Relaxed structures: BaSrY2O5

The Sr and Ba atoms of BaSrY2O5 were arranged in different patterns on the sites that they share. All patterns used one cell of 18 atoms with 4 of these sites, and the atoms and the lattice relaxed.

BaSrY2O5 (P1), relaxed in HSE06 (VASP):
18
Lattice="-6.1069 -2.1204 0.0524 -2.1704 2.1204 -5.7672 3.9368 -4.2414 -5.8199" pbc="T T T"
O -0.69 -2.12 -9.985
O -3.98 -2.121 -9.379
Y 1.469 -2.121 -9.192
Y -1.952 -2.121 -8.138
O -2.607 -4.241 -7.945
O 0.358 -2.121 -7.277
Ba -0.444 -4.242 -5.902
O 3.85 -4.241 -5.871
Ba -0.444 0 -5.901
O -2.257 -2.121 -5.818
Sr -3.726 -4.241 -5.676
Sr -3.726 0 -5.676
O -4.627 -2.12 -4.165
O -1.81 0 -3.612
Y -2.468 -2.121 -3.372
Y -5.888 -2.12 -2.319
O -0.437 -2.121 -2.178
O -3.578 -2.121 -1.457

BaSrY2O5 (started in P1), relaxed in PBEsol (GPAW):
{"group": "Cm", "cell": {"a": 12.16, "b": 4.217, "c": 6.988, "beta": 124.44}, "sites": [["Ba", "2a", 0.1345, 0.5, 0.9787], ["O", "2a", 0.1234, 0, 0.7418], ["O", "2a", 0.1506, 0.5, 0.373], ["O", "2a", 0.3423, 0, 0.6244], ["O", "2a", 0.3877, 0.5, 0.2734], ["O", "2a", 0.4896, 0.5, 0.991], ["Sr", "2a", 0.3769, 0, 0.0139], ["Y", "2a", 0.1094, 0, 0.4137], ["Y", "2a", 0.3856, 0.5, 0.5901]]}

BaSrY2O5 (started in P1), relaxed in r2SCAN (VASP):
{"group": "Cm", "cell": {"a": 12.24, "b": 4.258, "c": 7.033, "beta": 124.52}, "sites": [["Ba", "2a", 0.1345, 0.5, 0.9781], ["O", "2a", 0.1242, 0, 0.743], ["O", "2a", 0.1496, 0.5, 0.3729], ["O", "2a", 0.3429, 0, 0.6233], ["O", "2a", 0.387, 0.5, 0.2727], ["O", "2a", 0.4898, 0.5, 0.9913], ["Sr", "2a", 0.3771, 0, 0.0149], ["Y", "2a", 0.1093, 0, 0.4133], ["Y", "2a", 0.3858, 0.5, 0.5905]]}

BaSrY2O5 (P-1), P-1 order with 100% unlike pairs, relaxed in PBEsol (GPAW):
{"group": "P-1", "cell": {"a": 6.428, "b": 6.485, "c": 8.126, "alpha": 107.32, "beta": 106.44, "gamma": 101.98}, "sites": [["Ba", "2i", 0.4639, 0.6996, 0.673], ["O", "1d", 0.5, 0, 0], ["O", "1g", 0, 0.5, 0.5], ["O", "2i", 0.1707, 0.9213, 0.1765], ["O", "2i", 0.2117, 0.0171, 0.6382], ["O", "2i", 0.2855, 0.5662, 0.2918], ["O", "2i", 0.301, 0.4878, 0.8582], ["Sr", "2i", 0.0578, 0.8099, 0.8244], ["Y", "2i", 0.0314, 0.7586, 0.3462], ["Y", "2i", 0.4557, 0.7352, 0.1459]]}

BaSrY2O5 (P-1), P-1 order with 100% unlike pairs, relaxed in r2SCAN (VASP):
{"group": "P-1", "cell": {"a": 6.471, "b": 6.524, "c": 8.191, "alpha": 107.24, "beta": 106.42, "gamma": 101.87}, "sites": [["Ba", "2i", 0.4638, 0.6999, 0.6731], ["O", "1d", 0.5, 0, 0], ["O", "1g", 0, 0.5, 0.5], ["O", "2i", 0.1707, 0.9221, 0.177], ["O", "2i", 0.2132, 0.0173, 0.6373], ["O", "2i", 0.2865, 0.5652, 0.2919], ["O", "2i", 0.2996, 0.4886, 0.8585], ["Sr", "2i", 0.0577, 0.8094, 0.8245], ["Y", "2i", 0.0316, 0.7582, 0.3464], ["Y", "2i", 0.4555, 0.7354, 0.1458]]}

BaSrY2O5 (P-1), P-1 order with 0% unlike pairs, relaxed in HSE06 (VASP):
{"group": "P-1", "cell": {"a": 6.456, "b": 6.512, "c": 8.19, "alpha": 107.24, "beta": 106.75, "gamma": 101.8}, "sites": [["Ba", "2i", 0.2029, 0.9393, 0.9193], ["O", "2i", 0.0449, 0.7356, 0.1102], ["O", "2i", 0.0524, 0.8087, 0.5477], ["O", "2i", 0.2565, 0.2564, 0.258], ["O", "2i", 0.4303, 0.6591, 0.9273], ["O", "2i", 0.4577, 0.765, 0.3891], ["Sr", "2i", 0.2971, 0.5488, 0.5666], ["Y", "2i", 0.213, 0.9863, 0.4004], ["Y", "2i", 0.2903, 0.5094, 0.101]]}

BaSrY2O5 (P-1), P-1 order with 0% unlike pairs, relaxed in PBEsol (GPAW):
{"group": "P-1", "cell": {"a": 6.429, "b": 6.487, "c": 8.137, "alpha": 107.18, "beta": 106.65, "gamma": 102.03}, "sites": [["Ba", "2i", 0.2042, 0.9405, 0.9186], ["O", "2i", 0.0461, 0.7352, 0.1099], ["O", "2i", 0.0507, 0.8078, 0.5468], ["O", "2i", 0.2569, 0.2564, 0.2583], ["O", "2i", 0.4302, 0.6569, 0.9257], ["O", "2i", 0.4563, 0.7649, 0.3899], ["Sr", "2i", 0.2969, 0.5482, 0.5668], ["Y", "2i", 0.2135, 0.9859, 0.4004], ["Y", "2i", 0.2896, 0.5099, 0.101]]}

BaSrY2O5 (P-1), P-1 order with 0% unlike pairs, relaxed in r2SCAN (VASP):
{"group": "P-1", "cell": {"a": 6.472, "b": 6.525, "c": 8.199, "alpha": 107.1, "beta": 106.63, "gamma": 101.88}, "sites": [["Ba", "2i", 0.2041, 0.9405, 0.9185], ["O", "2i", 0.0452, 0.7357, 0.1101], ["O", "2i", 0.0516, 0.8075, 0.547], ["O", "2i", 0.2567, 0.2562, 0.2582], ["O", "2i", 0.4291, 0.6578, 0.9257], ["O", "2i", 0.4582, 0.7648, 0.389], ["Sr", "2i", 0.297, 0.548, 0.5672], ["Y", "2i", 0.2134, 0.9863, 0.4002], ["Y", "2i", 0.2896, 0.5095, 0.101]]}
